Orthorhombic Pd2PtNiSi4 from first principles

This crystal was modelled from Co2PtNiSi4 (Amm2; itself made from NiSi by substitution) by replacing Co by Pd.

How was it computed?
r2SCAN: meta-GGA DFT (VASP), gave the structure
PBEsol: plane-wave DFT (VASP), relaxed for itself
PET-OMat-S: machine-learned potential, relaxed for itself

Computing times, on virtual CPUs of a shared Intel Xeon server
Method | k-points | One run
r2SCAN (VASP) | 10×7×7 | 2.6 min on 4 CPUs
PBEsol (VASP) | 10×7×7 | 2 min on 1 CPU
OFR2 (VASP) | 10×7×7 | 2.3 min on 2 CPUs
PET-OMat-S | n/a | under 1 s on 1 CPU
One run is the wall time to compute the 8-atom cell from scratch, at fixed geometry with those k-points, plus any analysis of its bands, orbitals and charges, which differs between methods.

The properties listed below are for a state with no moment on Ni. The density of states is a broadened average over interpolated bands, and can be 20% or more from the value at the Fermi level itself.

Where are the atoms?
The crystal is orthorhombic (Amm2). Its primitive cell in POSCAR format:
Pd2PtNiSi4
1.0
3.3933 0 0
0 3.2745 4.902
0 -3.2745 4.902
Si Pd Ni Pt
4 2 1 1
Direct
0 0.0817 0.0817
0.5 0.1821 0.6559
0 0.5718 0.5718
0.5 0.6559 0.1821
0.5 0.9265 0.4101
0.5 0.4101 0.9265
0 0.3363 0.3363
0 0.8357 0.8357

What does the calculation predict?
Method | Formation energy (eV/atom) | Volume per atom (Å³) | Bulk modulus (GPa) | Density of states at E_F (states/eV per atom)
r2SCAN | −0.455 | 13.62 | n/a | 0.23
PBEsol | −0.578 | 13.41 | n/a | 0.26
PET-OMat-S | −0.483 | 13.85 | 157 | n/a

It has no band gap in r2SCAN.

What is known of its stability?
At 0 K, PET-OMat-S finds no imaginary vibration in a supercell of 16 atoms.